PdAg2Sn4 (C2/m)

The starting structure is a calculated one from the Alexandria database (agm005976041).

How was it computed?
We optimised the atoms and lattice with plane-wave r2SCAN, keeping the symmetry. For comparison we relaxed it with the hybrid HSE06 and PBEsol.

Computing times, on virtual CPUs of a shared AMD EPYC server
Method | k-points | One run
r2SCAN | 9×9×7 | 2.4 min on 1 CPU
PBEsol | 9×9×7 | 97 s on 1 CPU
r2SCAN+rVV10 | 9×9×7 | 93 s on 1 CPU
HSE06 | 7×7×6 | 62 s on 8 CPUs
One run is the wall time to compute the 7-atom cell from scratch, at fixed geometry with those k-points, plus any analysis of its bands, orbitals and charges, which differs between methods.

r2SCAN: This metal's shear constants change too much with the k-mesh or smearing to give. HSE06 tends to make a metal's bands too wide and its moments too large, so a GGA is often nearer to measurement. The density of states is a broadened average over interpolated bands, and can be 20% or more from the value at the Fermi level itself.

Where are the atoms?
The crystal is monoclinic (C2/m). Its primitive cell in JSON:
{"lattice_angstrom": [[6.5225, -2.1729, 0.0934], [6.5225, 2.1729, 0.0934], [-1.4971, 0.0, 5.5214]], "species": ["Pd", "Ag", "Ag", "Sn", "Sn", "Sn", "Sn"], "fractional": [[0.0, 0.0, 0.0], [0.2116, 0.2116, 0.3414], [0.7884, 0.7884, 0.6586], [0.1743, 0.1743, 0.8286], [0.8257, 0.8257, 0.1714], [0.4487, 0.4487, 0.702], [0.5513, 0.5513, 0.298]]}

What is known of its stability?
At 0 K, PBEsol finds no imaginary vibration at the zone centre.

What does the calculation predict?
Formation energy (eV/atom): r2SCAN gives −0.084, HSE06 gives −0.149, PBEsol gives −0.191
Volume per atom (Å³): r2SCAN gives 22.45, HSE06 gives 22.40, PBEsol gives 21.78
Bulk modulus (GPa): r2SCAN gives 73, HSE06 gives 73, PBEsol gives 82
Density of states at E_F (states/eV per atom): r2SCAN gives 0.35, HSE06 gives 0.30, PBEsol gives 0.37
Shear modulus (GPa): HSE06 gives 24, PBEsol gives 25
Debye temperature from elasticity (K): HSE06 gives 201, PBEsol gives 204

It has no band gap in r2SCAN. It has none in HSE06 either.